Relaxed structures: MoTa2Nb4

Hydrostatic pressure was applied to MoTa2Nb4. The atoms and the lattice relaxed at each pressure.

MoTa2Nb4 (C2/m), at 3 GPa, relaxed in r2SCAN (VASP):
{"group": "C2/m", "cell": {"a": 10.295, "b": 3.255, "c": 7.352, "beta": 99.03}, "sites": [["Mo", "2c", 0, 0, 0.5], ["Nb", "4i", 0.0687, 0.5, 0.2222], ["Nb", "4i", 0.1445, 0, 0.9357], ["Ta", "4i", 0.2069, 0.5, 0.6401]]}

MoTa2Nb4 (C2/m), at 3 GPa, relaxed in PBEsol (VASP):
{"group": "C2/m", "cell": {"a": 10.212, "b": 3.228, "c": 7.275, "beta": 98.9}, "sites": [["Mo", "2c", 0, 0, 0.5], ["Nb", "4i", 0.0689, 0.5, 0.221], ["Nb", "4i", 0.1441, 0, 0.9343], ["Ta", "4i", 0.208, 0.5, 0.6405]]}

MoTa2Nb4 (C2/m), at 6 GPa, relaxed in r2SCAN (VASP):
{"group": "C2/m", "cell": {"a": 10.248, "b": 3.24, "c": 7.315, "beta": 99.02}, "sites": [["Mo", "2c", 0, 0, 0.5], ["Nb", "4i", 0.0687, 0.5, 0.2218], ["Nb", "4i", 0.1444, 0, 0.9356], ["Ta", "4i", 0.2072, 0.5, 0.6403]]}

MoTa2Nb4 (C2/m), at 6 GPa, relaxed in PBEsol (VASP):
{"group": "C2/m", "cell": {"a": 10.166, "b": 3.213, "c": 7.24, "beta": 98.87}, "sites": [["Mo", "2c", 0, 0, 0.5], ["Nb", "4i", 0.0689, 0.5, 0.2207], ["Nb", "4i", 0.144, 0, 0.9342], ["Ta", "4i", 0.2082, 0.5, 0.6407]]}

MoTa2Nb4 (C2/m), at 9 GPa, relaxed in r2SCAN (VASP):
{"group": "C2/m", "cell": {"a": 10.203, "b": 3.225, "c": 7.281, "beta": 99.0}, "sites": [["Mo", "2c", 0, 0, 0.5], ["Nb", "4i", 0.0687, 0.5, 0.2215], ["Nb", "4i", 0.1443, 0, 0.9354], ["Ta", "4i", 0.2074, 0.5, 0.6405]]}

MoTa2Nb4 (C2/m), at 9 GPa, relaxed in PBEsol (VASP):
{"group": "C2/m", "cell": {"a": 10.123, "b": 3.2, "c": 7.207, "beta": 98.84}, "sites": [["Mo", "2c", 0, 0, 0.5], ["Nb", "4i", 0.0689, 0.5, 0.2204], ["Nb", "4i", 0.1439, 0, 0.9341], ["Ta", "4i", 0.2084, 0.5, 0.6408]]}
